Relaxed structures: Sr4In2C

In Sr4In2C, every In atom was replaced by Al, Sc, Cr or Ga. Each began in the structure of Sr4In2C, and the atoms and the lattice relaxed within its symmetry.

Sr4Al2C (I41/amd), unstable to distortion according to a learned potential, relaxed in PBEsol (VASP):
{"group": "I4_1/amd", "origin": 2, "cell": {"a": 5.178, "c": 31.329}, "sites": [["Al", "8e", 0, 0.25, 0.2784], ["C", "4a", 0, 0.25, 0.875], ["Sr", "8e", 0, 0.25, 0.1217], ["Sr", "8e", 0, 0.25, 0.7911]]}

Sr4Sc2C (I41/amd), relaxed in PBEsol (VASP):
{"group": "I4_1/amd", "origin": 2, "cell": {"a": 5.411, "c": 32.967}, "sites": [["C", "4a", 0, 0.25, 0.875], ["Sc", "8e", 0, 0.25, 0.277], ["Sr", "8e", 0, 0.25, 0.1304], ["Sr", "8e", 0, 0.25, 0.7955]]}

Sr4Cr2C (I41/amd), spin-polarized, not the ground state, relaxed in PBEsol (VASP):
{"group": "I4_1/amd", "origin": 2, "cell": {"a": 5.355, "c": 31.037}, "sites": [["C", "4a", 0, 0.25, 0.875], ["Cr", "8e", 0, 0.25, 0.2787], ["Sr", "8e", 0, 0.25, 0.1265], ["Sr", "8e", 0, 0.25, 0.7925]]}

Sr4Ga2C (I41/amd), unstable to distortion according to a learned potential, relaxed in PBEsol (VASP):
{"group": "I4_1/amd", "origin": 2, "cell": {"a": 5.141, "c": 31.009}, "sites": [["C", "4a", 0, 0.25, 0.875], ["Ga", "8e", 0, 0.25, 0.2802], ["Sr", "8e", 0, 0.25, 0.121], ["Sr", "8e", 0, 0.25, 0.79]]}

Sr4Al2C (I41/amd), held on the lattice of Sr4In2C, relaxed in r2SCAN (VASP):
{"group": "I4_1/amd", "origin": 2, "cell": {"a": 5.296, "c": 32.049}, "sites": [["Al", "8e", 0, 0.25, 0.277], ["C", "4a", 0, 0.25, 0.875], ["Sr", "8e", 0, 0.25, 0.1214], ["Sr", "8e", 0, 0.25, 0.7916]]}

Sr4Al2C (I41/amd), held on the lattice of Sr4In2C, relaxed in PBEsol (VASP):
{"group": "I4_1/amd", "origin": 2, "cell": {"a": 5.23, "c": 31.621}, "sites": [["Al", "8e", 0, 0.25, 0.2777], ["C", "4a", 0, 0.25, 0.875], ["Sr", "8e", 0, 0.25, 0.1217], ["Sr", "8e", 0, 0.25, 0.7915]]}
